Tetragonal SrZnGaGe2 from first principles

SrZnGaGe2 was derived from SrMgGaGe2 (I-4m2) by replacing Mg by Zn.

Method
The DFT code relaxed the cell in PBEsol, with the DFT code's soft PAW datasets, plane waves to 420 eV, Gaussian smearing of 0.1 eV. A copy was also relaxed with the hybrid HSE06.

Computing times, on virtual CPUs of a shared AMD EPYC server
Method | k-points | One run
PBEsol | 9×9×9 | 39 s on 1 CPU
r2SCAN | 9×9×9 | 32 s on 1 CPU
HSE06 | 7×7×7 | 47 s on 4 CPUs
One run is the wall time to compute the 5-atom cell from scratch, at fixed geometry with those k-points, plus any analysis of its bands, orbitals and charges, which differs between methods.

The cell's proportions changed by 24% as it relaxed. The plasma energy is the unscreened one, from the bands' slopes on the Fermi surface, which was sampled on a fine grid of its own, and not on the k-mesh. It is not the plasmon's energy, which is shifted by transitions between bands. Among metals that have been measured, Drude fits to optical data mostly come within 10% of such values for simple and noble metals. They are up to about 40% lower for transition metals and their compounds, and lower still for strongly correlated ones. The mean over directions is a root mean square, and can be far from the value in any one direction: here the values in the basal plane and along c differ by a factor of up to 1.7. The product ρλ of resistivity and mean free path follows from the Fermi surface alone, which was sampled on a fine grid of its own, and not on the k-mesh. It assumes one mean free path λ for all electrons, and gives neither ρ nor λ by itself. The smaller it is, the less resistivity a thin film's or wire's surfaces add. As a guide to real films it is rough: among metals that have been measured, fits to resistivity against thickness match it for some, and are larger for most, at times tenfold. The mean over directions is a harmonic one, and can be far from the value in any one direction: here the values in the basal plane and along c differ by a factor of up to 2.1. HSE06 tends to make a metal's bands too wide and its moments too large, so a GGA is often nearer to measurement.

Properties
Property | Method and value
Formation energy (eV/atom) | PBEsol gives −0.350, HSE06 gives −0.315
Volume per atom (Å³) | PBEsol gives 20.82, HSE06 gives 21.55
Drude plasma energy (mean over directions), in eV | PBEsol gives 5.01
Resistivity times mean free path, ρλ (mean over directions), in 10⁻¹⁶ Ω m² | PBEsol gives 17.3

It has no band gap in PBEsol. It has none in HSE06 either.

Stability
At 0 K, r2SCAN in a DFT program finds no imaginary vibration at the zone centre, though the machine-learned potential PET-MAD-S 1.6 finds almost no stiffness against one strain.

Structure
The crystal is tetragonal, I-4m2 (No. 119), with a = 4.542 Å, c = 10.090 Å. Its sites are Zn 2d (1/2, 0, 1/4); Ga 2c (0, 1/2, 1/4); Ge 4e (0, 0, 0.3742); Sr 2a (0, 0, 0).